Trigonal AcMnTeO6 from first principles

This crystal was built from AcCoTeO6 (P312) by replacing Co by Mn, then rearranging the Mn and Te atoms into a pattern of space group P-31m.

The geometry is from r2SCAN (VASP, 520 eV cutoff) under symmetry constraints. Values from the machine-learned potential SevenNet-0 and BEEF-vdW (VASP) follow a separate relaxation.

Computing times, on virtual CPUs of a shared Intel Xeon server
Method | k-points | One run
r2SCAN (VASP) | 7×7×3 | 5 min on 16 CPUs
BEEF-vdW (VASP) | 7×7×3 | 4.8 min on 16 CPUs
LAK (VASP) | 7×7×3 | 36 min on 8 CPUs
HSE06 (VASP) | 4×4×2 | 47 min on 16 CPUs
HSE03 (VASP) | 4×4×2 | 49 min on 16 CPUs
SevenNet-0 | n/a | under 1 s on 1 CPU
One run is the wall time to compute the 18-atom cell from scratch, at fixed geometry with those k-points, plus any analysis of its bands, orbitals and charges, which differs between methods.

A machine-learned potential finds that this structure, once disturbed, distorts and gains at least 58 meV per atom. The formation energy's elemental references include antiferromagnetic fcc Mn. BEEF-vdW is a GGA with nonlocal correlation for dispersion forces, fitted with surface chemistry in mind. Bulk AcMnTeO6 (P-31m order) was computed with parallel spins. At its relaxed geometry under PBEsol, one antiparallel start ends about 90 meV per magnetic atom lower, so the moment, gap and stability given are not the ground state's.

data_AcMnTeO6
_symmetry_space_group_name_H-M 'P-31m'
_symmetry_Int_Tables_number 162
_cell_length_a 5.303
_cell_length_b 5.303
_cell_length_c 10.673
_cell_angle_alpha 90
_cell_angle_beta 90
_cell_angle_gamma 120
loop_
_atom_site_label
_atom_site_fract_x
_atom_site_fract_y
_atom_site_fract_z
O1 0 0.3667 0.3941
O2 0 0.6113 0.0973
Mn1 0.3333 0.6667 0
Te1 0.3333 0.6667 0.5
Ac1 0 0 0.2151

Formation energy (eV/atom): r2SCAN gives −2.101, BEEF-vdW gives −1.926
Spin moment per atom (μB): r2SCAN gives 0.33, BEEF-vdW gives 0.33
Volume per atom (Å³): r2SCAN gives 14.44, SevenNet-0 gives 14.96, BEEF-vdW gives 14.94
Bulk modulus (GPa): SevenNet-0 gives 88

It has no band gap in r2SCAN.

At 0 K, SevenNet-0 finds it unstable, with imaginary vibration at the zone centre (down to 165i cm⁻¹). In r2SCAN another ordering, of space group P-31c, lies 178 meV/atom lower.